Crystal record: LuTaSe4 (Cmc21)

This crystal was derived from ScTaSe4 (Cmc21; itself made from LaTaO4 by substitution) by replacing Sc by Lu.

How was it computed?
Structure relaxed by PBE in the program GPAW. Also run on that structure: r2SCAN (VASP) and rev-vdW-DF2 (VASP). Relaxed separately: the machine-learned potential PET-OMat-S.

Computing times, on virtual CPUs of a shared server
Method | k-points | One run
PBE (GPAW) | 6×6×4 | 7.6 min on 8 CPUs
rev-vdW-DF2 (VASP) | 6×6×4 | not given
r2SCAN (VASP) | 6×6×4 | not given
PET-OMat-S | n/a | under 1 s on 1 CPU
One run is the wall time to compute the 12-atom cell from scratch, at fixed geometry with those k-points, plus any analysis of its bands, orbitals and charges, which differs between methods.

A machine-learned potential finds that this structure, once disturbed, distorts and gains at least 15 meV per atom.

Where are the atoms?
data_LuTaSe4
_symmetry_space_group_name_H-M 'Cmc21'
_symmetry_Int_Tables_number 36
_cell_length_a 5.03
_cell_length_b 19.322
_cell_length_c 6.903
_cell_angle_alpha 90
_cell_angle_beta 90
_cell_angle_gamma 90
loop_
_atom_site_label
_atom_site_fract_x
_atom_site_fract_y
_atom_site_fract_z
Lu1 0 0.2138 0.1001
Se1 0 0.1063 0.8185
Se2 0 0.5214 0.0729
Se3 0 0.2887 0.4381
Se4 0 0.6553 0.4143
Ta1 0 0.4119 0.2228

Lu has 5 Se at 2.75 to 2.84 Å; Ta has 6 Se at 2.36 to 2.81 Å.

What is known of its stability?
At 0 K, PET-OMat-S finds a vibration that is very soft or unstable.

What does the calculation predict?
Property | Method and value
Band gap (eV) | PBE gives 0.73, r2SCAN gives 0.94, rev-vdW-DF2 gives 0.74
Formation energy (eV/atom) | PBE gives −0.934, PET-OMat-S gives −0.942
Volume per atom (Å³) | PBE gives 27.95, PET-OMat-S gives 28.16
Harmonic-mean electron mass (m_e) | rev-vdW-DF2 gives 0.505

In PBE the gap is direct; the valence edge is mainly Se p; the conduction edge is mainly Ta d.